Crystal record: Mg6S4TeSe (R3)

Mg6S4TeSe was built from Zn3S2Se (R3; itself made from ZnS by substitution) by replacing 50% of the Se by Te in an ordered pattern, then replacing Zn by Mg.

PBEsol: plane-wave DFT (GPAW), gave the structure
HSE06@PBE: hybrid DFT (GPAW), at the PBEsol geometry
MACE-MPA-0: machine-learned potential, relaxed for itself
GLLB-SC: DFT with a model potential (GPAW), at the PBEsol geometry

Computing times, on virtual CPUs of a shared server
Method | k-points | One run
PBEsol (GPAW) | 4×4×4 | 3.6 min on 2 CPUs
GLLB-SC (GPAW) | 4×4×4 | 2.5 min on 2 CPUs
HSE06@PBE (GPAW) | 3×3×3 | 3.7 min on 4 CPUs
MACE-MPA-0 | n/a | under 1 s on 1 CPU
One run is the wall time to compute the 12-atom cell from scratch, at fixed geometry with those k-points, plus any analysis of its bands, orbitals and charges, which differs between methods.

Spin-orbit coupling is left out of the properties listed below, though the crystal holds Te. The formation energy's elemental references include the S8 molecule.

The crystal is trigonal, R3 (No. 146, hexagonal axes), with a = 7.178 Å, c = 19.870 Å. Its sites are S 9b (0.3240, 0.3273, 0.2064), 3a (0, 0, 0.3789); Mg 9b (0.3148, 0.3024, 0.3293), 3a (0, 0, 0.8486), 3a (0, 0, 0.1652), 3a (0, 0, 0.5050); Te 3a (0, 0, 0.7099); Se 3a (0, 0, 0.0353).

Property | Method and value
Band gap (eV) | PBEsol gives 2.57, HSE06@PBE gives 3.56, GLLB-SC gives 5.14
Formation energy (eV/atom) | PBEsol gives −1.271, MACE-MPA-0 gives −1.286
Volume per atom (Å³) | PBEsol gives 24.63, MACE-MPA-0 gives 25.52
Bulk modulus (GPa) | MACE-MPA-0 gives 46
Harmonic-mean electron mass (m_e) | PBEsol gives 0.233, GLLB-SC gives 0.287
Harmonic-mean hole mass (m_e) | PBEsol gives 0.73, GLLB-SC gives 0.90

In PBEsol the gap is direct; the valence edge is mainly Te p and S p; the conduction edge is mainly S s and Mg s.

At 0 K, MACE-MPA-0 finds no imaginary vibration at the zone centre.